V3SeS (Cmcm)

V3SeS was derived from Nb3Se2 (I4/mmm) by replacing 50% of the Se by S in an ordered pattern, then replacing Nb by V.

Structure relaxed by r2SCAN+D3(BJ) in the program VASP. Relaxed separately: BEEF-vdW (VASP).

Computing times, on virtual CPUs of a shared AMD EPYC server
Method | k-points | One run
r2SCAN+D3(BJ) (VASP) | 7×7×7 | not given
BEEF-vdW (VASP) | 7×7×7 | not given
r2SCAN (VASP) | 7×7×7 | not given
PBEsol+DMFT (w2dynamics) | 8×8×8 | 14 min on 16 CPUs
One run is the wall time to compute the 10-atom cell from scratch, at fixed geometry with those k-points, plus any analysis of its bands, orbitals and charges, which differs between methods. DMFT's k-points and times are for primitive cells, which can have fewer atoms, and one run covers its bands and all the iterations of its loop.

The formation energy's elemental references include the S8 molecule. BEEF-vdW is a GGA with nonlocal correlation for dispersion forces, fitted with surface chemistry in mind. The density of states is a broadened average over interpolated bands, and can be 20% or more from the value at the Fermi level itself.

Property | r2SCAN+D3(BJ) | BEEF-vdW
Formation energy (eV/atom) | −0.744 | −0.624
Volume per atom (Å³) | 15.42 | 16.54
Density of states at E_F (states/eV per atom) | 0.64 | 0.70

It has no band gap in r2SCAN+D3(BJ), and the states at the Fermi level are mainly V d. Dynamical mean-field theory (PBEsol+DMFT in w2dynamics; U = 4.9 eV and J = 0.64 eV on V d; a static U of 3 eV on S p and 3 eV on Se p) describes the paramagnet at 600 K. Such results depend on U and J, and some true Mott insulators stay metals. The paramagnet is a Fermi liquid. It has a mass enhancement of 1.3 and no large unscreened d moment.

Orthorhombic, Cmcm (No. 63), with a = 4.387 Å, b = 15.982 Å, c = 4.398 Å
Se 4c (0, 0.0828, 3/4)
S 4c (0, 0.6015, 1/4)
V 4c (0, 0.2477, 3/4), 4c (0, 0.1604, 1/4), 4c (0, 0.3399, 1/4)